Relaxed structures: InAs

The amount of Pd in InAs was varied, by putting it in place of one In atom in cells of 36, 16 and 8 atoms. In each cell the atoms and the lattice relaxed.

InAs (P63mc), relaxed in vdW-DF3-opt1 (Quantum ESPRESSO):
{"group": "P6_3mc", "cell": {"a": 4.311, "c": 7.095}, "sites": [["As", "2b", "1/3", "2/3", 0.1253], ["In", "2b", "1/3", "2/3", 0.4993]]}

InAs (P63mc), relaxed in SCAN (GPAW):
{"group": "P6_3mc", "cell": {"a": 4.29, "c": 7.06}, "sites": [["As", "2b", "1/3", "2/3", 0.1253], ["In", "2b", "1/3", "2/3", 0.4993]]}

InAs (P63mc), relaxed in CAM-B3LYP (our DFT code):
{"group": "P6_3mc", "cell": {"a": 4.3, "c": 7.072}, "sites": [["As", "2b", "1/3", "2/3", 0.1251], ["In", "2b", "1/3", "2/3", 0.4995]]}

Pd substituting for In in InAs (P63mc), 5.56% Pd, spin-polarized, relaxed in r2SCAN (our DFT code):
{"group": "R3m", "cell": {"a": 12.827, "c": 21.295}, "sites": [["As", "3a", 0, 0, 0.3213], ["As", "3a", 0, 0, 0.6521], ["As", "3a", 0, 0, 0.9935], ["As", "9b", 0.1025, 0.2051, 0.1523], ["As", "9b", 0.1101, 0.555, 0.1532], ["As", "9b", 0.1111, 0.5556, 0.4858], ["As", "18c", 0.0004, 0.3348, 0.6529], ["In", "3a", 0, 0, 0.4454], ["In", "3a", 0, 0, 0.7758], ["In", "9b", 0.1083, 0.2165, 0.9436], ["In", "9b", 0.1099, 0.555, 0.2777], ["In", "9b", 0.1105, 0.2211, 0.2768], ["In", "18c", 0.0007, 0.3295, 0.1106], ["Pd", "3a", 0, 0, 0.1105]]}

Pd substituting for In in InAs (P63mc), 5.56% Pd, spin-polarized, relaxed in PBEsol (our DFT code):
{"group": "R3m", "cell": {"a": 12.794, "c": 21.208}, "sites": [["As", "3a", 0, 0, 0.3206], ["As", "3a", 0, 0, 0.652], ["As", "3a", 0, 0, 0.9958], ["As", "9b", 0.1023, 0.2046, 0.1515], ["As", "9b", 0.1104, 0.5552, 0.153], ["As", "9b", 0.111, 0.2219, 0.8195], ["As", "18c", 0.0003, 0.3347, 0.6528], ["In", "3a", 0, 0, 0.445], ["In", "3a", 0, 0, 0.7756], ["In", "9b", 0.1081, 0.2163, 0.9442], ["In", "9b", 0.11, 0.555, 0.2776], ["In", "9b", 0.1106, 0.2212, 0.2764], ["In", "18c", 0.0006, 0.3299, 0.1106], ["Pd", "3a", 0, 0, 0.1114]]}

Pd substituting for In in InAs (P63mc), 5.56% Pd, spin-polarized, relaxed in HSE06 (our DFT code):
{"group": "R3m", "cell": {"a": 12.846, "c": 21.262}, "sites": [["As", "3a", 0, 0, 0.321], ["As", "3a", 0, 0, 0.6521], ["As", "3a", 0, 0, 0.9931], ["As", "9b", 0.1023, 0.2045, 0.1519], ["As", "9b", 0.1103, 0.5552, 0.1531], ["As", "9b", 0.1111, 0.2222, 0.8192], ["As", "18c", 0.0001, 0.3345, 0.6528], ["In", "3a", 0, 0, 0.4454], ["In", "3a", 0, 0, 0.7761], ["In", "9b", 0.1088, 0.2175, 0.944], ["In", "9b", 0.11, 0.555, 0.2779], ["In", "9b", 0.1105, 0.2209, 0.2767], ["In", "18c", 0.0008, 0.3297, 0.1109], ["Pd", "3a", 0, 0, 0.1095]]}

Pd substituting for In in InAs (P63mc), 12.5% Pd, relaxed in r2SCAN (our DFT code):
16
Lattice="-4.2769 -0.01 7.0268 4.2769 -0.01 7.0268 -4.2769 7.3627 -0.0104" pbc="T T T"
As 0.007 2.448 2.633
As -2.138 6.12 2.617
In -2.138 1.183 3.475
In -4.292 4.923 3.538
As -2.138 1.224 6.117
As 2.138 1.064 6.212
As -4.152 4.999 6.196
As -0.125 4.999 6.196
In -4.288 2.459 7.012
In 0.011 2.459 7.012
In -6.415 6.121 7.013
Pd -2.138 6.121 7.03
As -2.138 6.082 9.484
As -0.007 2.438 9.66
In -2.138 1.199 10.581
In -4.262 4.913 10.565

Pd substituting for In in InAs (P63mc), 12.5% Pd, relaxed in PBEsol (our DFT code):
16
Lattice="-4.2557 0.0011 6.9892 4.2557 0.0011 6.9892 -4.2557 7.3382 0.0011" pbc="T T T"
As 0.011 2.45 2.623
As -2.128 6.104 2.611
In -2.128 1.192 3.462
In -4.279 4.917 3.528
As -2.128 1.226 6.091
As 2.128 1.05 6.196
As -4.116 4.993 6.174
As -0.139 4.993 6.174
In -4.272 2.461 6.973
In 0.016 2.461 6.973
In -6.384 6.099 6.978
Pd -2.128 6.104 6.998
As -2.128 6.095 9.425
As -0.011 2.451 9.612
In -2.128 1.207 10.533
In -4.233 4.918 10.517

Pd substituting for In in InAs (P63mc), 25% Pd, relaxed in r2SCAN (our DFT code):
8
Lattice="4.2823 0 0 -2.1412 -3.7086 0 0 0 -13.4225" pbc="T T T"
In 2.141 -1.236 -13.418
As 2.141 -1.236 -10.765
In 0 -2.472 -9.822
As 0 -2.472 -7.142
Pd 2.141 -1.236 -6.915
As 2.141 -1.236 -4.488
In 0 -2.472 -3.568
As 0 -2.472 -0.916

Pd substituting for In in InAs (P63mc), 25% Pd, relaxed in PBEsol (our DFT code):
8
Lattice="4.2643 0 0 -2.1321 -3.693 0 0 0 -13.2939" pbc="T T T"
In 2.132 -1.231 -13.286
As 2.132 -1.231 -10.641
In 0 -2.462 -9.698
As 0 -2.462 -7.032
Pd 2.132 -1.231 -6.89
As 2.132 -1.231 -4.481
In 0 -2.462 -3.55
As 0 -2.462 -0.911

Pd substituting for In in InAs (P63mc), 25% Pd, relaxed in WC (GPAW):
8
Lattice="4.2639 0 0 -2.1319 -3.6926 0 0 0 -13.3191" pbc="T T T"
In 2.132 -1.231 -13.31
As 2.132 -1.231 -10.669
In 0 -2.462 -9.728
As 0 -2.462 -7.062
Pd 2.132 -1.231 -6.893
As 2.132 -1.231 -4.478
In 0 -2.462 -3.547
As 0 -2.462 -0.909

Pd substituting for In in InAs (P63mc), 25% Pd, relaxed in vdW-DF3-opt1 (Quantum ESPRESSO):
8
Lattice="4.2844 0 0 -2.1422 -3.7104 0 0 0 -13.3865" pbc="T T T"
In 2.142 -1.237 -13.378
As 2.142 -1.237 -10.723
In 0 -2.474 -9.774
As 0 -2.474 -7.098
Pd 2.142 -1.237 -6.93
As 2.142 -1.237 -4.497
In 0 -2.474 -3.567
As 0 -2.474 -0.916

Pd substituting for In in InAs (P63mc), 25% Pd, relaxed in SCAN (GPAW):
8
Lattice="4.254 0 0 -2.127 -3.684 0 0 0 -13.3722" pbc="T T T"
In 2.127 -1.228 -13.363
As 2.127 -1.228 -10.723
In 0 -2.456 -9.775
As 0 -2.456 -7.108
Pd 2.127 -1.228 -6.89
As 2.127 -1.228 -4.49
In 0 -2.456 -3.555
As 0 -2.456 -0.917
